RuIrCuNi (P4mm)

This crystal was built from RuIrCuAl (P4mm; itself made from RuAl by substitution) by replacing Al by Ni.

We optimised the atoms and lattice with plane-wave PBEsol in VASP, keeping the symmetry. For comparison we relaxed it with the machine-learned potential SevenNet-l3i5.

Computing times, on virtual CPUs of a shared server
Method | k-points | One run
PBEsol (VASP) | 13×13×6 | 80 s on 1 CPU
SevenNet-l3i5 | n/a | under 1 s on 1 CPU
One run is the wall time to compute the 4-atom cell from scratch, at fixed geometry with those k-points, plus any analysis of its bands, orbitals and charges, which differs between methods.

The properties listed below are for a state with no moment on Ni. The plasma energy is the unscreened one, from the bands' slopes on the Fermi surface, which was sampled on a fine grid of its own, and not on the k-mesh. It is not the plasmon's energy, which is shifted by transitions between bands. Among metals that have been measured, Drude fits to optical data mostly come within 10% of such values for simple and noble metals. They are up to about 40% lower for transition metals and their compounds, and lower still for strongly correlated ones. The mean over directions is a root mean square. Spin-orbit coupling can matter with Ir: in tests on metals with 5d elements, it lowered the plasma energy by 5% typically and 17% at most. The product ρλ of resistivity and mean free path follows from the Fermi surface alone, which was sampled on a fine grid of its own, and not on the k-mesh. It assumes one mean free path λ for all electrons, and gives neither ρ nor λ by itself. The smaller it is, the less resistivity a thin film's or wire's surfaces add. As a guide to real films it is rough: among metals that have been measured, fits to resistivity against thickness match it for some, and are larger for most, at times tenfold. The mean over directions is a harmonic one, and can be far from the value in any one direction: here the values in the basal plane and along c differ by a factor of up to 2.2. Spin-orbit coupling can matter with Ir: in tests on W and Pt, it raised ρλ by 10 to 25%.

Formation energy (eV/atom): PBEsol gives 0.062, SevenNet-l3i5 gives 0.086
Volume per atom (Å³): PBEsol gives 12.40, SevenNet-l3i5 gives 12.96
Drude plasma energy (mean over directions), in eV: PBEsol gives 5.15
Resistivity times mean free path, ρλ (mean over directions), in 10⁻¹⁶ Ω m²: PBEsol gives 8.43

It has no band gap in PBEsol, and the states at the Fermi level are mainly Ni d, Ru d and Ir d.

At 0 K, PBEsol finds no imaginary vibration at the zone centre. In PBEsol it is unstable against its elements.

data_RuIrCuNi
_symmetry_space_group_name_H-M 'P4mm'
_symmetry_Int_Tables_number 99
_cell_length_a 2.667
_cell_length_b 2.667
_cell_length_c 6.974
_cell_angle_alpha 90
_cell_angle_beta 90
_cell_angle_gamma 90
loop_
_atom_site_label
_atom_site_fract_x
_atom_site_fract_y
_atom_site_fract_z
Ni1 0 0 0.5058
Cu1 0.5 0.5 0.7355
Ru1 0.5 0.5 0.2589
Ir1 0 0 0.9998